Computed properties of TaAsTe (P4/nmm)

This crystal was modelled from UAsSe (P4/nmm) by replacing U by Ta, then replacing Se by Te.

How was it computed?
r2SCAN: meta-GGA DFT (VASP), gave the structure
HSE06: hybrid DFT (VASP), at the r2SCAN geometry
PBEsol: plane-wave DFT (VASP), relaxed for itself
RPA@r2SCAN: random-phase approximation (VASP), at the r2SCAN geometry

Computing times, on virtual CPUs of a shared Intel Xeon server
Method | k-points | One run
r2SCAN (VASP) | 10×10×5 | not given
r2SCAN (GPAW) | 10×10×5 | 3.8 min on 2 CPUs
PBEsol (VASP) | 10×10×5 | not given
rMS-RPBEl (VASP) | 10×10×5 | not given
SCAN (VASP) | 10×10×5 | not given
HSE06 (VASP) | 8×8×4 | not given
RPA@r2SCAN (VASP) | n/a | not given
One run is the wall time to compute the 6-atom cell from scratch, at fixed geometry with those k-points, plus any analysis of its bands, orbitals and charges, which differs between methods. HSE06 (VASP) takes its exact exchange from every second k-point along each axis. The RPA's time for a cell covers about twenty starts of its program, on the primitive cell and several k-meshes, which count as one run.

The cell's proportions changed by 31% as it relaxed. A machine-learned potential finds that this structure, once disturbed, distorts and gains at least 22 meV per atom. The RPA's numerical error is about 5 meV per atom in a crystal with a clear gap and 15 in one without, or at times three times that, so it doesn't resolve smaller differences. HSE06 tends to make a metal's bands too wide and its moments too large, so a GGA is often nearer to measurement. The density of states is a broadened average over interpolated bands, and can be 20% or more from the value at the Fermi level itself.

Where are the atoms?
Tetragonal, P4/nmm (No. 129, origin choice 1), with a = 3.737 Å, c = 10.020 Å
As 2a (0, 0, 0)
Te 2c (0, 1/2, 0.3270)
Ta 2c (1/2, 0, 0.1869)

What does the calculation predict?
Property | Method and value
Formation energy (eV/atom) | r2SCAN gives −0.138, PBEsol gives −0.131, RPA@r2SCAN gives −0.156
Volume per atom (Å³) | r2SCAN gives 23.32, PBEsol gives 21.60
Density of states at E_F (states/eV per atom) | r2SCAN gives 0.58, HSE06 gives 0.43, PBEsol gives 0.59

It has no band gap in r2SCAN, and the states at the Fermi level are mainly Ta d. It has none in HSE06 either.

What is known of its stability?
At 0 K, the machine-learned potential MACE-MPA-0 finds no imaginary vibration in a supercell of 24 atoms.